AuAlMn3O8 (Cm)

This crystal was modelled from AuInMn3O8 (Cm; itself made from Cd2Mn3O8 by substitution) by replacing In by Al.

How was it computed?
VASP relaxed the cell in PBEsol, with PBE PAW potentials (O, Al, Mn_pv, Au), a 520 eV cutoff, Gaussian smearing of 0.1 eV. A copy was also relaxed with the machine-learned potential SevenNet-0.

Computing times, on virtual CPUs of a shared server
Method | k-points | One run
PBEsol (VASP) | 7×7×7 | 3.2 min on 12 CPUs
SevenNet-0 | n/a | under 1 s on 1 CPU
One run is the wall time to compute the 13-atom cell from scratch, at fixed geometry with those k-points, plus any analysis of its bands, orbitals and charges, which differs between methods.

The density of states is a broadened average over interpolated bands, and can be 20% or more from the value at the Fermi level itself. PBEsol often misses the gap of magnetic compounds like this one. The formation energy's elemental references include antiferromagnetic fcc Mn. The spins were started parallel, and another order may lie lower.

Where are the atoms?
Monoclinic, Cm (No. 8), with a = 9.543 Å, b = 5.790 Å, c = 4.938 Å, β = 100.8°
O 2a (0.611, 0, 0.371), 2a (0.394, 0, 0.563), 2a (0.106, 0, 0.374), 2a (0.909, 0, 0.643), 4b (0.378, 0.299, 0.148), 4b (0.108, 0.265, 0.872)
Mn 2a (0.006, 0, 0.012), 4b (0.002, 0.255, 0.499)
Al 2a (0.707, 0, 0.090)
Au 2a (0.290, 0, 0.907)

What does the calculation predict?
Property | PBEsol | SevenNet-0
Formation energy (eV/atom) | −1.629 | n/a
Spin moment per atom (μB) | 0.68 | n/a
Volume per atom (Å³) | 10.31 | 11.79
Bulk modulus (GPa) | n/a | 90
Density of states within 0.4 eV of E_F (states/eV per atom) | 0.33 | n/a

It has no band gap in PBEsol, and the states at the Fermi level are mainly Mn d, Au d and O p.

What is known of its stability?
At 0 K, SevenNet-0 finds no imaginary vibration in a supercell of 26 atoms.